Relaxed structures: AuInS2

A uniaxial stress strained AuInS2 along [0001]. Positive strain is tensile. Indices refer to the conventional cell of the ordered crystal (R-3m). The atoms and the rest of the lattice relaxed, so that the only stress is the imposed one.

AuInS2 (R-3m), -1% uniaxial strain along [0001], relaxed in r2SCAN (VASP):
{"group": "R-3m", "cell": {"a": 3.903, "c": 21.686}, "sites": [["Au", "3a", 0, 0, 0], ["In", "3b", 0, 0, 0.5], ["S", "6c", 0, 0, 0.1046]]}

AuInS2 (R-3m), -1% uniaxial strain along [0001], relaxed in PBEsol (Quantum ESPRESSO):
{"group": "R-3m", "cell": {"a": 3.882, "c": 21.561}, "sites": [["Au", "3a", 0, 0, 0], ["In", "3b", 0, 0, 0.5], ["S", "6c", 0, 0, 0.1048]]}

AuInS2 (R-3m), +1% uniaxial strain along [0001], relaxed in r2SCAN (VASP):
{"group": "R-3m", "cell": {"a": 3.866, "c": 22.124}, "sites": [["Au", "3a", 0, 0, 0], ["In", "3b", 0, 0, 0.5], ["S", "6c", 0, 0, 0.1037]]}

AuInS2 (R-3m), +1% uniaxial strain along [0001], relaxed in PBEsol (Quantum ESPRESSO):
{"group": "R-3m", "cell": {"a": 3.842, "c": 21.997}, "sites": [["Au", "3a", 0, 0, 0], ["In", "3b", 0, 0, 0.5], ["S", "6c", 0, 0, 0.1037]]}

AuInS2 (R-3m), +2% uniaxial strain along [0001], relaxed in r2SCAN (VASP):
{"group": "R-3m", "cell": {"a": 3.85, "c": 22.343}, "sites": [["Au", "3a", 0, 0, 0], ["In", "3b", 0, 0, 0.5], ["S", "6c", 0, 0, 0.1033]]}

AuInS2 (R-3m), +2% uniaxial strain along [0001], relaxed in PBEsol (Quantum ESPRESSO):
{"group": "R-3m", "cell": {"a": 3.824, "c": 22.214}, "sites": [["Au", "3a", 0, 0, 0], ["In", "3b", 0, 0, 0.5], ["S", "6c", 0, 0, 0.1032]]}

AuInS2 (R-3m), +2% uniaxial strain along [0001], other dimensions held, relaxed in r2SCAN (VASP):
{"group": "R-3m", "cell": {"a": 3.884, "c": 22.343}, "sites": [["Au", "3a", 0, 0, 0], ["In", "3b", 0, 0, 0.5], ["S", "6c", 0, 0, 0.1035]]}

AuInS2 (R-3m), +2% uniaxial strain along [0001], other dimensions held, relaxed in PBEsol (Quantum ESPRESSO):
{"group": "R-3m", "cell": {"a": 3.861, "c": 22.214}, "sites": [["Au", "3a", 0, 0, 0], ["In", "3b", 0, 0, 0.5], ["S", "6c", 0, 0, 0.1035]]}
